Sc3Pt2Au (P4/mmm)

The starting structure is a calculated one from the Alexandria database (agm002354406).

Method
The geometry is from r2SCAN (our DFT code, 500 eV cutoff) under symmetry constraints. Values from the hybrid HSE06 (our DFT code), PBEsol (our DFT code) and the machine-learned potential PET-OMat-S follow a separate relaxation.

Computing times, on virtual CPUs of a shared AMD EPYC server
Method | k-points | One run
r2SCAN (our DFT code) | 11×11×4 | 44 s on 1 CPU
r2SCAN (VASP) | 11×11×4 | not given
PBEsol (our DFT code) | 11×11×4 | 32 s on 1 CPU
revTPSS (VASP) | 11×11×4 | not given
OFR2 (VASP) | 11×11×4 | not given
HSE06 (our DFT code) | 9×9×3 | 34 s on 4 CPUs
PET-OMat-S | n/a | under 1 s on 1 CPU
One run is the wall time to compute the 6-atom cell from scratch, at fixed geometry with those k-points, plus any analysis of its bands, orbitals and charges, which differs between methods.

HSE06 tends to make a metal's bands too wide and its moments too large, so a GGA is often nearer to measurement. The density of states is a broadened average over interpolated bands, and can be 20% or more from the value at the Fermi level itself.

Structure
The crystal is tetragonal (P4/mmm). Its primitive cell in fractional coordinates:
a, b, c = 3.304, 3.304, 10.03 Å; α, β, γ = 90°, 90°, 90°
Sc 0 0 0
Sc 0 0 0.3248
Sc 0 0 0.6752
Pt 0.5 0.5 0.1619
Pt 0.5 0.5 0.8381
Au 0.5 0.5 0.5

Properties
Property | r2SCAN | HSE06 | PBEsol | PET-OMat-S
Formation energy (eV/atom) | −1.181 | −1.214 | −1.087 | −1.088
Volume per atom (Å³) | 18.25 | 18.35 | 17.84 | 18.67
Bulk modulus (GPa) | n/a | n/a | 138 | 120
Density of states at E_F (states/eV per atom) | 0.56 | 0.44 | 0.65 | n/a
Highest phonon at Γ (cm⁻¹) | n/a | n/a | 254 | 255

It has no band gap in r2SCAN. It has none in HSE06 either.

Stability
At 0 K, PBEsol finds no imaginary vibration at the zone centre, though PET-OMat-S finds a vibration that is very soft or unstable.